Computed properties of PdIn2 (R3m)

PdIn2 was derived from AuIn2 (R3m; itself made from In by substitution) by replacing Au by Pd.

The geometry is from PBE (GPAW, 550 eV cutoff) under symmetry constraints. Values from the machine-learned potential SevenNet-0 follow a separate relaxation.

Computing times, on virtual CPUs of a shared server
Method | k-points | One run
PBE (GPAW) | 11×11×11 | 4.5 min on 2 CPUs
rSCAN (VASP) | 11×11×11 | not given
SevenNet-0 | n/a | under 1 s on 1 CPU
One run is the wall time to compute the 3-atom cell from scratch, at fixed geometry with those k-points, plus any analysis of its bands, orbitals and charges, which differs between methods.

A machine-learned potential finds that this structure, once disturbed, distorts and gains at least 22 meV per atom. The density of states is a broadened average over interpolated bands, and can be 20% or more from the value at the Fermi level itself. The Fermi velocity is from interpolated bands, which at times puts it 10 to 20% too low.

data_PdIn2
_symmetry_space_group_name_H-M 'R3m'
_symmetry_Int_Tables_number 160
_cell_length_a 3.346
_cell_length_b 3.346
_cell_length_c 19.86
_cell_angle_alpha 90
_cell_angle_beta 90
_cell_angle_gamma 120
loop_
_atom_site_label
_atom_site_fract_x
_atom_site_fract_y
_atom_site_fract_z
In1 0 0 0.9908
In2 0 0 0.7873
Pd1 0 0 0.2219

Property | Method and value
Formation energy (eV/atom) | PBE gives −0.231, SevenNet-0 gives −0.292
Volume per atom (Å³) | PBE gives 21.40, SevenNet-0 gives 21.13
Density of states at E_F (states/eV per atom) | PBE gives 0.42
Mean Fermi velocity (10⁵ m/s) | PBE gives 7.6

It has no band gap in PBE, and the states at the Fermi level are mainly Pd d and In p.

At 0 K, SevenNet-0 finds almost no stiffness against one strain.